Crystal record: BaSr3Pt4Ni4 (Pmm2)

BaSr3Pt4Ni4 was modelled from SrIrNi (Imma) by replacing Ir by Pt, then replacing 25% of the Sr by Ba in an ordered pattern.

Method
Structure relaxed by r2SCAN in our DFT code. Relaxed separately: PBEsol (our DFT code), the machine-learned potential MACE-MPA-0 and vdW-DF2 (VASP).

Computing times, on virtual CPUs of a shared AMD EPYC server
Method | k-points | One run
r2SCAN (our DFT code) | 6×6×4 | 2.9 min on 1 CPU
PBEsol (our DFT code) | 6×6×4 | 1.9 min on 1 CPU
vdW-DF2 (VASP) | 6×6×4 | not given
MACE-MPA-0 | n/a | under 1 s on 1 CPU
One run is the wall time to compute the 12-atom cell from scratch, at fixed geometry with those k-points, plus any analysis of its bands, orbitals and charges, which differs between methods.

The properties listed below are for a state with no moment on Ni. vdW-DF2 is the second nonlocal van der Waals functional, made for molecules. The density of states is a broadened average over interpolated bands, and can be 20% or more from the value at the Fermi level itself.

Structure
The crystal is orthorhombic, Pmm2 (No. 25), with a = 5.342 Å, b = 5.556 Å, c = 7.522 Å. Its sites are Ni 2e (0.255, 0, 0.005), 2f (0.256, 1/2, 0.495); Ba 1b (0, 1/2, 0.872); Sr 1c (1/2, 0, 0.372), 1a (0, 0, 0.627), 1d (1/2, 1/2, 0.127); Pt 2h (1/2, 0.247, 0.746), 2g (0, 0.248, 0.255).

Stability
At 0 K, r2SCAN finds no imaginary vibration at the zone centre. Its r2SCAN energy of mixing from SrPtNi and BaPtNi in the Imma structure is +7 meV/atom.

Properties
Property | r2SCAN | PBEsol | MACE-MPA-0 | vdW-DF2
Formation energy (eV/atom) | −0.468 | −0.447 | −0.459 | −0.640
Volume per atom (Å³) | 18.60 | 18.05 | 19.16 | 21.04
Bulk modulus (GPa) | n/a | 110 | 88 | n/a
Density of states within 0.4 eV of E_F (states/eV per atom) | 0.64 | 0.66 | n/a | 0.79
Shear modulus (GPa) | n/a | 44 | 38 | n/a
Debye temperature from elasticity (K) | n/a | 256 | 239 | n/a

It has no band gap in r2SCAN.